Crystal record: CaMgBiCl (R-3m)

CaMgBiCl was built from CaMgSbI (R-3m) by replacing Sb by Bi, then replacing I by Cl.

We optimised the atoms and lattice with plane-wave HSE06+D3 in VASP, keeping the symmetry. We then ran G0W0@HSE06 (VASP) on the result. For comparison we relaxed it with r2SCAN+D3(BJ) (our DFT code).

Computing times, on virtual CPUs of a shared AMD EPYC server
Method | k-points | One run
HSE06+D3 (VASP) | 3×3×3 | not given
r2SCAN+D3(BJ) (our DFT code) | 6×6×6 | 45 s on 1 CPU
LAK (VASP) | 6×6×6 | not given
HISS+SOC (our DFT code) | 3×3×3 | 3 min on 2 CPUs
G0W0@HSE06 (VASP) | 2×2×2 | not given
evGW0@r2SCAN (VASP) | 2×2×2 | not given
One run is the wall time to compute the 8-atom cell from scratch, at fixed geometry with those k-points, plus any analysis of its bands, orbitals and charges, which differs between methods. Semilocal runs correct the energies, forces and stresses of HSE06+D3 (VASP) for a coarse k-mesh, and a single run's time leaves them out.

The cell's proportions changed by 23% as it relaxed. The G0W0@HSE06 gap is rough, as its basis and k-mesh aren't fully converged. Spin-orbit coupling is left out of the properties listed below, though the crystal holds Bi. HSE06+D3 (VASP): In tests on layered crystals, this functional mostly had a layer's own lattice within 1%, but put the layers 2 to 3% too far apart. The HSE06+D3 k-mesh is coarse, which can put its gap about 0.1 eV off.

The crystal is trigonal (R-3m). Its primitive cell in POSCAR format:
CaMgBiCl
1.0
4.6812 0 0
-2.3406 -4.054 0
0 2.7027 -11.7308
Mg Ca Bi Cl
2 2 2 2
Direct
0.6942 0.3884 0.0826
0.3058 0.6116 0.9174
0.889 0.7779 0.6669
0.111 0.2221 0.3331
0.6105 0.221 0.8315
0.3895 0.779 0.1685
0.8055 0.6111 0.4166
0.1945 0.3889 0.5834

Property | HSE06+D3 | G0W0@HSE06 | r2SCAN+D3(BJ)
Band gap (eV) | 1.94 | 2.29 | 1.74
Formation energy (eV/atom) | n/a | n/a | −1.466
Volume per atom (Å³) | 27.83 | n/a | 27.70
Harmonic-mean electron mass (m_e) | n/a | n/a | 0.348

In HSE06+D3 the valence edge is mainly Bi p. The self-consistent evGW0@r2SCAN in the program VASP gives a band gap of 2.26 eV. rVV10 in our DFT code disagrees on the harmonic-mean electron mass, giving 0.133 m_e.

At 0 K, HSE06+D3 finds no imaginary vibration at the zone centre.